Computed properties of CsLiNb2S6 (R32)

This crystal was built from KLiNb2O6 (R32; itself made from LiNbO3 by substitution) by replacing K by Cs, then replacing O by S.

Method
VASP relaxed the cell in PBEsol, with PBE PAW potentials (Li_sv, S, Nb_sv, Cs_sv), a 520 eV cutoff, Gaussian smearing of 0.02 eV. That geometry also served for the hybrid PBE0@PBE (GPAW). A copy was also relaxed with the machine-learned potential MACE-MPA-0.

Computing times, on virtual CPUs of a shared server
Method | k-points | One run
PBEsol (VASP) | 5×5×5 | not given
PBE0@PBE (GPAW) | 3×3×3 | 2.6 min on 4 CPUs
MACE-MPA-0 | n/a | under 1 s on 1 CPU
One run is the wall time to compute the 10-atom cell from scratch, at fixed geometry with those k-points, plus any analysis of its bands, orbitals and charges, which differs between methods.

A machine-learned potential finds that this structure, once disturbed, distorts and gains at least 145 meV per atom. The PBE0@PBE k-mesh misses a band edge, which was reached by a step of 0.21 eV along the PBEsol bands. The formation energy's elemental references include the S8 molecule. A review of the runs doubts the band gap from PBE0@PBE (GPAW), as the step to a band edge, which was taken from another method's bands, may not hold here.

Structure
The crystal is trigonal (R32). Its primitive cell in fractional coordinates:
a, b, c = 6.728, 6.728, 6.728 Å; α, β, γ = 59.41°, 59.41°, 59.41°
Li 0.5 0.5 0.5
S 0.1166 0.8834 0.5
S 0.8834 0.5 0.1166
S 0.4729 0.5271 0
S 0 0.4729 0.5271
S 0.5271 0 0.4729
S 0.5 0.1166 0.8834
Cs 0 0 0
Nb 0.2491 0.2491 0.2491
Nb 0.7509 0.7509 0.7509

Li has 3 S at 2.56 Å; Nb has 6 S at 2.38 to 2.48 Å.

Properties
Property | Method and value
Band gap (eV) | PBE0@PBE gives 0.03
Formation energy (eV/atom) | PBEsol gives −0.920, MACE-MPA-0 gives −0.813
Volume per atom (Å³) | PBEsol gives 21.24, MACE-MPA-0 gives 22.44

Stability
At 0 K, MACE-MPA-0 finds it unstable, with imaginary vibration at the zone centre (down to 153i cm⁻¹).